LiAgH2F4 (C2/m)

LiAgH2F4 was built from LiCuH2F4 (C2/m; itself made from LiF2H by substitution) by replacing Cu by Ag.

Method
PBEsol: plane-wave DFT (VASP), gave the structure
SevenNet-l3i5+D3(BJ): machine-learned potential, relaxed for itself
r2SCAN: meta-GGA DFT (GPAW), at the PBEsol geometry

Computing times, on virtual CPUs of a shared server
Method | k-points | One run
PBEsol (VASP) | 9×9×5 | not given
r2SCAN (GPAW) | 9×9×5 | 11 min on 2 CPUs
SevenNet-l3i5+D3(BJ) | n/a | 1 s on 1 CPU
One run is the wall time to compute the 8-atom cell from scratch, at fixed geometry with those k-points, plus any analysis of its bands, orbitals and charges, which differs between methods.

Structure
The crystal is monoclinic (C2/m). Its primitive cell in fractional coordinates:
a, b, c = 4.864, 4.864, 6.123 Å; α, β, γ = 98.18°, 98.18°, 36.13°
H 0.2622 0.2622 0.8004
H 0.7378 0.7378 0.1996
Li 0 0 0
F 0.3894 0.3894 0.8227
F 0.1392 0.1392 0.7776
F 0.8608 0.8608 0.2224
F 0.6106 0.6106 0.1773
Ag 0.5 0.5 0.5

Li has 6 F at 2.01 to 2.04 Å; Ag has 6 F at 2.36 to 2.48 Å.

Stability
At 0 K, SevenNet-l3i5+D3(BJ) finds almost no stiffness against one strain.

Properties
Property | PBEsol | SevenNet-l3i5+D3(BJ) | r2SCAN
Band gap (eV) | 2.33 | n/a | 2.87
Formation energy (eV/atom) | −1.823 | −1.831 | n/a
Volume per atom (Å³) | 10.56 | 11.01 | n/a
Harmonic-mean electron mass (m_e) | 0.704 | n/a | n/a

In PBEsol the gap is indirect; the valence edge is mainly Ag d.